Relaxed structures: ScIn3AlN5

A uniaxial stress strained ScIn3AlN5 along [1-100]. Positive strain is tensile. Indices refer to the conventional cell of the ordered crystal (R3m). The atoms and the rest of the lattice relaxed, so that the only stress is the imposed one.

ScIn3AlN5 (R3m), relaxed in r2SCAN+D3(BJ):
{"group": "R3m", "cell": {"a": 3.416, "c": 42.138}, "sites": [["Al", "3a", 0, 0, 0.0021], ["In", "3a", 0, 0, 0.201], ["In", "3a", 0, 0, 0.6042], ["In", "3a", 0, 0, 0.798], ["N", "3a", 0, 0, 0.0465], ["N", "3a", 0, 0, 0.2518], ["N", "3a", 0, 0, 0.4455], ["N", "3a", 0, 0, 0.6559], ["N", "3a", 0, 0, 0.8488], ["Sc", "3a", 0, 0, 0.3962]]}

ScIn3AlN5 (R3m), +1% uniaxial strain along [1-100], relaxed in HSE06:
{"group": "Cm", "cell": {"a": 5.985, "b": 3.407, "c": 14.166, "beta": 98.49}, "sites": [["Al", "2a", 0.4972, 0.5, 0.9938], ["In", "2a", 0.2027, 0, 0.6061], ["In", "2a", 0.2999, 0.5, 0.3975], ["In", "2a", 0.3969, 0, 0.1882], ["N", "2a", 0.0537, 0.5, 0.6629], ["N", "2a", 0.1505, 0, 0.4531], ["N", "2a", 0.2477, 0.5, 0.2443], ["N", "2a", 0.3442, 0, 0.0327], ["N", "2a", 0.4529, 0.5, 0.86], ["Sc", "2a", 0.1043, 0.5, 0.8113]]}

ScIn3AlN5 (R3m), +1% uniaxial strain along [1-100], relaxed in PBEsol:
{"group": "Cm", "cell": {"a": 5.981, "b": 3.404, "c": 14.167, "beta": 98.49}, "sites": [["Al", "2a", 0.4973, 0.5, 0.9937], ["In", "2a", 0.2029, 0, 0.6065], ["In", "2a", 0.2999, 0.5, 0.3975], ["In", "2a", 0.3966, 0, 0.1878], ["N", "2a", 0.054, 0.5, 0.6637], ["N", "2a", 0.1506, 0, 0.4535], ["N", "2a", 0.2476, 0.5, 0.2444], ["N", "2a", 0.3438, 0, 0.032], ["N", "2a", 0.4528, 0.5, 0.8594], ["Sc", "2a", 0.1045, 0.5, 0.8114]]}

ScIn3AlN5 (R3m), +1% uniaxial strain along [1-100], relaxed in r2SCAN:
{"group": "Cm", "cell": {"a": 5.995, "b": 3.412, "c": 14.214, "beta": 98.48}, "sites": [["Al", "2a", 0.4972, 0.5, 0.9937], ["In", "2a", 0.2027, 0, 0.6062], ["In", "2a", 0.2999, 0.5, 0.3973], ["In", "2a", 0.3968, 0, 0.1878], ["N", "2a", 0.0538, 0.5, 0.6634], ["N", "2a", 0.1506, 0, 0.4533], ["N", "2a", 0.2477, 0.5, 0.2443], ["N", "2a", 0.344, 0, 0.0322], ["N", "2a", 0.453, 0.5, 0.8603], ["Sc", "2a", 0.1044, 0.5, 0.8115]]}

ScIn3AlN5 (R3m), +1% uniaxial strain along [1-100], relaxed in r2SCAN+D3(BJ):
{"group": "Cm", "cell": {"a": 5.975, "b": 3.401, "c": 14.174, "beta": 98.48}, "sites": [["Al", "2a", 0.4973, 0.5, 0.9938], ["In", "2a", 0.2027, 0, 0.6062], ["In", "2a", 0.2999, 0.5, 0.3973], ["In", "2a", 0.3967, 0, 0.1877], ["N", "2a", 0.0539, 0.5, 0.6635], ["N", "2a", 0.1506, 0, 0.4534], ["N", "2a", 0.2477, 0.5, 0.2443], ["N", "2a", 0.3439, 0, 0.0321], ["N", "2a", 0.4531, 0.5, 0.8603], ["Sc", "2a", 0.1044, 0.5, 0.8115]]}

ScIn3AlN5 (R3m), +2% uniaxial strain along [1-100], relaxed in HSE06:
{"group": "Cm", "cell": {"a": 6.045, "b": 3.393, "c": 14.153, "beta": 98.93}, "sites": [["Al", "2a", 0.4964, 0.5, 0.9938], ["In", "2a", 0.2033, 0, 0.6064], ["In", "2a", 0.3008, 0.5, 0.3977], ["In", "2a", 0.3978, 0, 0.1885], ["N", "2a", 0.0531, 0.5, 0.6627], ["N", "2a", 0.15, 0, 0.4529], ["N", "2a", 0.2473, 0.5, 0.2442], ["N", "2a", 0.3442, 0, 0.0326], ["N", "2a", 0.4524, 0.5, 0.8597], ["Sc", "2a", 0.1048, 0.5, 0.8115]]}

ScIn3AlN5 (R3m), +2% uniaxial strain along [1-100], relaxed in PBEsol:
{"group": "Cm", "cell": {"a": 6.041, "b": 3.391, "c": 14.154, "beta": 98.95}, "sites": [["Al", "2a", 0.4967, 0.5, 0.9937], ["In", "2a", 0.2035, 0, 0.6068], ["In", "2a", 0.3007, 0.5, 0.3978], ["In", "2a", 0.3974, 0, 0.1881], ["N", "2a", 0.0533, 0.5, 0.6635], ["N", "2a", 0.15, 0, 0.4533], ["N", "2a", 0.2471, 0.5, 0.2443], ["N", "2a", 0.3437, 0, 0.0319], ["N", "2a", 0.4524, 0.5, 0.859], ["Sc", "2a", 0.1052, 0.5, 0.8116]]}

ScIn3AlN5 (R3m), +2% uniaxial strain along [1-100], relaxed in r2SCAN:
{"group": "Cm", "cell": {"a": 6.055, "b": 3.399, "c": 14.2, "beta": 98.92}, "sites": [["Al", "2a", 0.4964, 0.5, 0.9937], ["In", "2a", 0.2033, 0, 0.6064], ["In", "2a", 0.3007, 0.5, 0.3976], ["In", "2a", 0.3977, 0, 0.1881], ["N", "2a", 0.0531, 0.5, 0.6632], ["N", "2a", 0.15, 0, 0.4531], ["N", "2a", 0.2473, 0.5, 0.2442], ["N", "2a", 0.3441, 0, 0.0321], ["N", "2a", 0.4525, 0.5, 0.86], ["Sc", "2a", 0.1049, 0.5, 0.8116]]}

ScIn3AlN5 (R3m), +2% uniaxial strain along [1-100], relaxed in r2SCAN+D3(BJ):
{"group": "Cm", "cell": {"a": 6.034, "b": 3.387, "c": 14.161, "beta": 98.93}, "sites": [["Al", "2a", 0.4965, 0.5, 0.9937], ["In", "2a", 0.2033, 0, 0.6065], ["In", "2a", 0.3007, 0.5, 0.3976], ["In", "2a", 0.3976, 0, 0.188], ["N", "2a", 0.0531, 0.5, 0.6633], ["N", "2a", 0.15, 0, 0.4532], ["N", "2a", 0.2472, 0.5, 0.2442], ["N", "2a", 0.3439, 0, 0.032], ["N", "2a", 0.4526, 0.5, 0.86], ["Sc", "2a", 0.105, 0.5, 0.8117]]}

ScIn3AlN5 (R3m), +3% uniaxial strain along [1-100], relaxed in HSE06:
{"group": "Cm", "cell": {"a": 6.104, "b": 3.381, "c": 14.138, "beta": 99.33}, "sites": [["Al", "2a", 0.4953, 0.5, 0.9937], ["In", "2a", 0.2039, 0, 0.6066], ["In", "2a", 0.3016, 0.5, 0.398], ["In", "2a", 0.3987, 0, 0.1887], ["N", "2a", 0.0523, 0.5, 0.6626], ["N", "2a", 0.1495, 0, 0.4528], ["N", "2a", 0.247, 0.5, 0.2441], ["N", "2a", 0.3445, 0, 0.0325], ["N", "2a", 0.4518, 0.5, 0.8594], ["Sc", "2a", 0.1052, 0.5, 0.8117]]}

ScIn3AlN5 (R3m), +3% uniaxial strain along [1-100], relaxed in PBEsol:
{"group": "Cm", "cell": {"a": 6.1, "b": 3.378, "c": 14.137, "beta": 99.36}, "sites": [["Al", "2a", 0.4959, 0.5, 0.9936], ["In", "2a", 0.2042, 0, 0.6071], ["In", "2a", 0.3015, 0.5, 0.3981], ["In", "2a", 0.3983, 0, 0.1883], ["N", "2a", 0.0526, 0.5, 0.6633], ["N", "2a", 0.1494, 0, 0.4532], ["N", "2a", 0.2466, 0.5, 0.2441], ["N", "2a", 0.3437, 0, 0.0317], ["N", "2a", 0.452, 0.5, 0.8587], ["Sc", "2a", 0.1058, 0.5, 0.8118]]}

ScIn3AlN5 (R3m), +3% uniaxial strain along [1-100], relaxed in r2SCAN:
{"group": "Cm", "cell": {"a": 6.114, "b": 3.386, "c": 14.184, "beta": 99.32}, "sites": [["Al", "2a", 0.4954, 0.5, 0.9936], ["In", "2a", 0.2038, 0, 0.6067], ["In", "2a", 0.3016, 0.5, 0.3979], ["In", "2a", 0.3987, 0, 0.1884], ["N", "2a", 0.0523, 0.5, 0.6631], ["N", "2a", 0.1495, 0, 0.453], ["N", "2a", 0.247, 0.5, 0.244], ["N", "2a", 0.3444, 0, 0.032], ["N", "2a", 0.452, 0.5, 0.8596], ["Sc", "2a", 0.1053, 0.5, 0.8118]]}

ScIn3AlN5 (R3m), +3% uniaxial strain along [1-100], relaxed in r2SCAN+D3(BJ):
{"group": "Cm", "cell": {"a": 6.094, "b": 3.374, "c": 14.145, "beta": 99.35}, "sites": [["Al", "2a", 0.4956, 0.5, 0.9937], ["In", "2a", 0.2039, 0, 0.6067], ["In", "2a", 0.3015, 0.5, 0.3978], ["In", "2a", 0.3985, 0, 0.1882], ["N", "2a", 0.0524, 0.5, 0.6631], ["N", "2a", 0.1495, 0, 0.453], ["N", "2a", 0.2469, 0.5, 0.244], ["N", "2a", 0.3441, 0, 0.0318], ["N", "2a", 0.452, 0.5, 0.8597], ["Sc", "2a", 0.1055, 0.5, 0.8118]]}

ScIn3AlN5 (R3m), +3% uniaxial strain along [1-100], other dimensions held, relaxed in HSE06:
{"group": "Cm", "cell": {"a": 6.104, "b": 3.421, "c": 14.183, "beta": 98.25}, "sites": [["Al", "2a", 0.0049, 0, 0.0065], ["In", "2a", 0.1014, 0.5, 0.8111], ["In", "2a", 0.1986, 0, 0.602], ["In", "2a", 0.2965, 0.5, 0.3935], ["N", "2a", 0.047, 0, 0.1406], ["N", "2a", 0.1556, 0.5, 0.9673], ["N", "2a", 0.2533, 0, 0.7559], ["N", "2a", 0.3508, 0.5, 0.5473], ["N", "2a", 0.4483, 0, 0.3374], ["Sc", "2a", 0.3939, 0, 0.1885]]}

ScIn3AlN5 (R3m), +3% uniaxial strain along [1-100], other dimensions held, relaxed in PBEsol:
{"group": "Cm", "cell": {"a": 6.1, "b": 3.419, "c": 14.185, "beta": 98.24}, "sites": [["Al", "2a", 0.0043, 0, 0.0066], ["In", "2a", 0.1018, 0.5, 0.8115], ["In", "2a", 0.1986, 0, 0.6019], ["In", "2a", 0.2963, 0.5, 0.393], ["N", "2a", 0.0467, 0, 0.1413], ["N", "2a", 0.1563, 0.5, 0.968], ["N", "2a", 0.2537, 0, 0.7558], ["N", "2a", 0.3509, 0.5, 0.5468], ["N", "2a", 0.4481, 0, 0.3367], ["Sc", "2a", 0.3933, 0, 0.1883]]}

ScIn3AlN5 (R3m), +3% uniaxial strain along [1-100], other dimensions held, relaxed in r2SCAN:
{"group": "Cm", "cell": {"a": 6.114, "b": 3.427, "c": 14.232, "beta": 98.23}, "sites": [["Al", "2a", 0.0049, 0, 0.0066], ["In", "2a", 0.1015, 0.5, 0.8115], ["In", "2a", 0.1986, 0, 0.6021], ["In", "2a", 0.2964, 0.5, 0.3934], ["N", "2a", 0.0467, 0, 0.1404], ["N", "2a", 0.1558, 0.5, 0.9679], ["N", "2a", 0.2534, 0, 0.7559], ["N", "2a", 0.3508, 0.5, 0.5471], ["N", "2a", 0.4481, 0, 0.3369], ["Sc", "2a", 0.3937, 0, 0.1883]]}

ScIn3AlN5 (R3m), +3% uniaxial strain along [1-100], other dimensions held, relaxed in r2SCAN+D3(BJ):
{"group": "Cm", "cell": {"a": 6.093, "b": 3.416, "c": 14.192, "beta": 98.23}, "sites": [["Al", "2a", 0.0047, 0, 0.0065], ["In", "2a", 0.1017, 0.5, 0.8116], ["In", "2a", 0.1986, 0, 0.6021], ["In", "2a", 0.2963, 0.5, 0.3933], ["N", "2a", 0.0466, 0, 0.1403], ["N", "2a", 0.1561, 0.5, 0.968], ["N", "2a", 0.2536, 0, 0.7559], ["N", "2a", 0.3509, 0.5, 0.547], ["N", "2a", 0.4481, 0, 0.3369], ["Sc", "2a", 0.3934, 0, 0.1883]]}
